WMoCrC3 (P-6)

The starting structure is that of WC (P-6m2), with 1/3 of the W replaced by Cr and 1/3 of the W replaced by Mo in one ordered arrangement.

Our DFT code relaxed the cell in r2SCAN, with our DFT code's soft PAW datasets, plane waves to 500 eV, Gaussian smearing of 0.1 eV. A copy was also relaxed with the hybrid HSE06 (our DFT code) and PBEsol (our DFT code).

Computing times, on virtual CPUs of a shared AMD EPYC server
Method | k-points | One run
r2SCAN (our DFT code) | 9×9×14 | 46 s on 1 CPU
r2SCAN (VASP) | 9×9×14 | not given
PBEsol (our DFT code) | 9×9×14 | 32 s on 1 CPU
revTPSS (VASP) | 9×9×14 | not given
HISS (our DFT code) | 7×7×11 | 78 s on 2 CPUs
HSE06 (our DFT code) | 7×7×11 | 65 s on 2 CPUs
RPA@r2SCAN (VASP) | n/a | not given
One run is the wall time to compute the 6-atom cell from scratch, at fixed geometry with those k-points, plus any analysis of its bands, orbitals and charges, which differs between methods. The RPA's time for a cell covers about twenty starts of its program, on the primitive cell and several k-meshes, which count as one run.

The properties listed below are for a state with no moment on Cr. The formation energy's elemental references include diamond-cubic C. HSE06 tends to make a metal's bands too wide and its moments too large, so a GGA is often nearer to measurement. The density of states is a broadened average over interpolated bands, and can be 20% or more from the value at the Fermi level itself.

The crystal is hexagonal (P-6). Its primitive cell in extended XYZ format, in Å:
6
Lattice="4.9298 0 0 -2.4649 4.2694 0 0 0 2.7673" pbc="T T T"
C -0.786 4.221 1.384
C 1.584 2.839 1.384
C -0.798 1.478 1.384
Cr 0 2.846 0
Mo 0 0 0
W 2.465 1.423 0

Property | r2SCAN | HSE06 | PBEsol
Formation energy (eV/atom) | −0.076 | 0.097 | −0.144
Volume per atom (Å³) | 9.71 | 9.50 | 9.55
Bulk modulus (GPa) | n/a | n/a | 374
Density of states at E_F (states/eV per atom) | 0.21 | 0.15 | 0.23
Shear modulus (GPa) | n/a | n/a | 262
Debye temperature from elasticity (K) | n/a | n/a | 769

It has no band gap in r2SCAN. It has none in HISS or HSE06 either.

At 0 K, r2SCAN finds no imaginary vibration at the zone centre. The RPA's numerical error is about 5 meV per atom in a crystal with a clear gap and 15 in one without, or at times three times that, so it doesn't resolve smaller differences. Its formation energies count from magnetic elements whose own energies can be 0.1 to 0.2 eV per atom off. In RPA@r2SCAN (VASP), at the r2SCAN geometry, this crystal's formation energy from the elements is −0.094 eV/atom.